CoMnO3 (R-3)

The starting structure is Materials Project mp-20641.

Method
VASP relaxed the atoms and the lattice in PBE+U, with PBE PAW potentials (O, Mn_pv, Co), a 520 eV cutoff, Gaussian smearing of 0.05 eV, U = 3.9 eV on Mn d, U = 3.32 eV on Co d and 6×6×6 k-points along the computed cell's own vectors. r2SCAN was run once at that geometry, with no U, from the same starting spins. The spins are collinear and spin–orbit coupling is left out, so no moment has an orbital part. An atom's moment is the part within a sphere round it, so the atoms' moments needn't add up to the cell's. In a test, such moments on V to Ni lay typically 0.2 to 0.4 μB from measured ordered moments. In a test, a search of spin orders like the one below ended with antiparallel spins for three in four known antiferromagnets, and with parallel ones for seven in eight ferromagnets.

Computing times, on virtual CPUs of a shared Intel Xeon server
Method | k-points | Work | Runs | Total CPU time
PBE+U (VASP) | 6×6×6 | 1 cell of 10 atoms, relaxed | 19 | 2.7 h
r2SCAN (VASP) | 6×6×6 | 1 cell of 10 atoms, fixed geometry | 1 | 16 min
A total includes any relaxation, mostly from another method's geometry, and further runs for band edges, spin states, other properties or references, whose cells and meshes can differ.

The PBE+U formation energy is against the pure elements, each relaxed by the same method but with no U on Mn or Co. It includes the fitted corrections of Wang et al. (2021) that the Materials Project uses: −0.687 eV for each O, −1.668 eV for each Mn and −1.638 eV for each Co. In a test on known compounds, such values lay typically 0.05 eV per atom from measured enthalpies, and over 0.18 in one case of ten. It doesn't show whether the crystal is stable against other compounds.

Structure
The crystal is trigonal, R-3 (No. 148, hexagonal axes), with a = 5.002 Å, c = 13.864 Å. These and the sites are of the conventional cell, and the computed one has 10 atoms.

Element | Site | Position | Spin moment in PBE+U (μB) | Spin moment in r2SCAN (μB)
O | 18f | 0.3513, 0.0386, 0.0889 | −0.12 | −0.13
Mn | 6c | 0, 0, 0.1579 | 3.07 | 3.04
Co | 6c | 0, 0, 0.3611 | −2.70 | −2.68

Results
Property | Method and value
Net spin moment of the 10-atom cell | PBE+U gives 0.00 μB, r2SCAN gives 0.00 μB
Formation energy | PBE+U gives −1.664 eV/atom
Volume | PBE+U gives 10.01 Å³ per atom

In PBE+U the state given has antiparallel spins that cancel, and a gap at the computed k-points. Its spins started with sizes of 5 μB on Mn and 4 μB on Co. The crystal was first relaxed from a start with parallel spins, and two other patterns of signs were then tried at that geometry. The lower lay 19 meV per atom of Co or Mn below the first state, so it was relaxed in its turn and is the one given. The first had parallel spins, with a net moment of 12.00 μB for this cell. An order that wasn't tried may lie lower. The same was done from low starting moments on Co, which ended 92 meV per atom higher, with up to 0.2 μB on Co. The relaxation kept the symmetry of the atoms and their starting spins. Any distortions of under 0.02 Å were then averaged out.